Relaxed structures: SiC

One point defect at a time was put into SiC: Si-on-C antisite; Si vacancy; C-on-Si antisite. The perfect cell has 54 atoms. Its lattice was held, and the atoms relaxed.

A neutral Si-on-C antisite in SiC (F-43m), 54-atom cell, relaxed in PBEsol (VASP):
{"group": "F-43m", "cell": {"a": 13.077}, "sites": [["C", "16e", 0.0832, 0.0832, 0.5832], ["C", "16e", 0.0833, 0.0833, 0.9167], ["C", "24g", 0.0833, 0.25, 0.75], ["C", "48h", 0.0806, 0.0806, 0.2495], ["Si", "4a", 0, 0, 0], ["Si", "4c", 0.25, 0.25, 0.25], ["Si", "16e", 0.1559, 0.1559, 0.3441], ["Si", "16e", 0.1666, 0.1666, 0.6666], ["Si", "24f", 0, 0, 0.333], ["Si", "48h", 0.0002, 0.1666, 0.8334]]}

A neutral C-on-Si antisite in SiC (F-43m), 54-atom cell, relaxed in PBEsol (VASP):
{"group": "F-43m", "cell": {"a": 13.077}, "sites": [["C", "4a", 0, 0, 0], ["C", "4c", 0.25, 0.25, 0.25], ["C", "16e", 0.0743, 0.0743, 0.9257], ["C", "16e", 0.0833, 0.0833, 0.5833], ["C", "24g", 0.0833, 0.25, 0.75], ["C", "48h", 0.0834, 0.0834, 0.2502], ["Si", "16e", 0.1667, 0.1667, 0.6667], ["Si", "16e", 0.1667, 0.1667, 0.3333], ["Si", "24f", 0, 0, 0.3334], ["Si", "48h", 0.001, 0.1646, 0.1646]]}
